Relaxed structures: SnGa2O4

Shear strain was applied to SnGa2O4 between [001] and [100]. The strain is the decrease of the right angle between them, in hundredths of a radian. Only the atoms relaxed in the strained cells.

SnGa2O4 (Ama2), +2.25% shear strain between [001] and [100], relaxed in PBEsol (VASP):
{"group": "Cc", "cell": {"a": 5.172, "b": 9.487, "c": 8.442, "beta": 91.29}, "sites": [["Ga", "4a", 0.4644, 0.1698, 0.5581], ["Ga", "4a", 0.4654, 0.1726, 0.9556], ["O", "4a", 0.3061, 0.1879, 0.7547], ["O", "4a", 0.3183, 0.3135, 0.4372], ["O", "4a", 0.3185, 0.3149, 0.0744], ["O", "4a", 0.3228, 0.0014, 0.0044], ["Sn", "4a", 0.4954, 0.4592, 0.2594]]}

SnGa2O4 (Ama2), +4.5% shear strain between [001] and [100], relaxed in PBEsol (VASP):
{"group": "Cc", "cell": {"a": 5.173, "b": 9.487, "c": 8.443, "beta": 92.58}, "sites": [["Ga", "4a", 0.464, 0.1685, 0.5589], ["Ga", "4a", 0.466, 0.1739, 0.9563], ["O", "4a", 0.3059, 0.1875, 0.7532], ["O", "4a", 0.318, 0.3129, 0.4368], ["O", "4a", 0.3186, 0.3156, 0.0738], ["O", "4a", 0.3228, 0.0028, 0.003], ["Sn", "4a", 0.4954, 0.4594, 0.262]]}

SnGa2O4 (Ama2), +6.75% shear strain between [001] and [100], relaxed in PBEsol (VASP):
{"group": "Cc", "cell": {"a": 5.175, "b": 9.487, "c": 8.446, "beta": 93.87}, "sites": [["Ga", "4a", 0.4638, 0.1676, 0.5596], ["Ga", "4a", 0.4667, 0.1751, 0.9569], ["O", "4a", 0.3057, 0.1871, 0.7518], ["O", "4a", 0.3178, 0.3125, 0.4365], ["O", "4a", 0.3186, 0.3162, 0.0731], ["O", "4a", 0.323, 0.004, 0.0018], ["Sn", "4a", 0.4953, 0.4596, 0.2641]]}
